Ca2Mg3InZn4 (C222)

Ca2Mg3InZn4 was built from CaMg2Zn2 (I4/mmm) by replacing 25% of the Mg by In in an ordered pattern.

How was it computed?
r2SCAN: meta-GGA DFT (our DFT code), gave the structure
HSE06: hybrid DFT (our DFT code), relaxed for itself
PET-OMAD-S: machine-learned potential, relaxed for itself
LDA: plane-wave DFT (VASP), relaxed for itself

Computing times, on virtual CPUs of a shared AMD EPYC server
Method | k-points | One run
r2SCAN (our DFT code) | 5×5×5 | 76 s on 1 CPU
LDA (VASP) | 5×5×5 | not given
r2SCAN+rVV10 (VASP) | 5×5×5 | not given
HSE06 (our DFT code) | 5×5×5 | 94 s on 4 CPUs
PET-OMAD-S | n/a | under 1 s on 1 CPU
One run is the wall time to compute the 10-atom cell from scratch, at fixed geometry with those k-points, plus any analysis of its bands, orbitals and charges, which differs between methods.

HSE06 tends to make a metal's bands too wide and its moments too large, so a GGA is often nearer to measurement. The density of states is a broadened average over interpolated bands, and can be 20% or more from the value at the Fermi level itself.

Where are the atoms?
The crystal is orthorhombic (C222). Its primitive cell in fractional coordinates:
a, b, c = 6.095, 6.108, 6.694 Å; α, β, γ = 117.14°, 90°, 90°
In 0.75 0.5 0.5
Mg 0.25 0 0.5
Mg 0.75 0 0.5
Mg 0.25 0.5 0.5
Ca 0.0003 0 0
Ca 0.4997 0.5 0
Zn 0.001 0.3984 0.7954
Zn 0.499 0.897 0.7954
Zn 0.499 0.103 0.2046
Zn 0.001 0.6016 0.2046

What does the calculation predict?
Formation energy (eV/atom): r2SCAN gives −0.228, HSE06 gives −0.191, PET-OMAD-S gives −0.203, LDA gives −0.224
Volume per atom (Å³): r2SCAN gives 22.18, HSE06 gives 22.93, PET-OMAD-S gives 21.72, LDA gives 20.82
Density of states within 0.4 eV of E_F (states/eV per atom): r2SCAN gives 0.49, HSE06 gives 0.43, LDA gives 0.50

It has no band gap in r2SCAN. It has none in HSE06 either.

What is known of its stability?
At 0 K, r2SCAN finds no imaginary vibration at the zone centre, though HSE06 finds almost no stiffness against one strain.